Relaxed structures: Ti2Co

The outermost plane of Ti on both faces of a (001) film of Ti2Co was replaced by V, Zr or Nb. The film has 6 atoms in its cell. They relaxed, at the in-plane lattice that an earlier step gave it.

A (001) film of Ti2Co, about 10 Å thick ({100} on the underlying cubic axes), spin-polarized, relaxed in PBEsol:
6
Lattice="2.9531 0 0 0 2.9531 0 0 0 20.6713" pbc="T T F"
Ti 0 0 6.567
Co 1.477 1.477 7.824
Ti 0 0 9.421
Ti 1.477 1.477 11.25
Co 0 0 12.848
Ti 1.477 1.477 14.105

A (001) film of Ti2Co, about 10 Å thick ({100} on the underlying cubic axes), with V for the outermost Ti, spin-polarized, relaxed in PBEsol:
6
Lattice="2.9531 0 0 0 2.9531 0 0 0 20.5347" pbc="T T F"
V 0 0 6.518
Co 1.477 1.477 7.804
Ti 0 0 9.362
Ti 1.477 1.477 11.172
Co 0 0 12.731
V 1.477 1.477 14.016

A (001) film of Ti2Co, about 10 Å thick ({100} on the underlying cubic axes), with Zr for the outermost Ti, spin-polarized, relaxed in PBEsol:
6
Lattice="2.9531 0 0 0 2.9531 0 0 0 20.5347" pbc="T T F"
Zr 0 0 6.223
Co 1.477 1.477 7.928
Ti 0 0 9.367
Ti 1.477 1.477 11.168
Co 0 0 12.607
Zr 1.477 1.477 14.312

A (001) film of Ti2Co, about 10 Å thick ({100} on the underlying cubic axes), with Nb for the outermost Ti, spin-polarized, relaxed in PBEsol:
6
Lattice="2.9531 0 0 0 2.9531 0 0 0 20.5347" pbc="T T F"
Nb 0 0 6.339
Co 1.477 1.477 7.893
Ti 0 0 9.371
Ti 1.477 1.477 11.164
Co 0 0 12.641
Nb 1.477 1.477 14.196
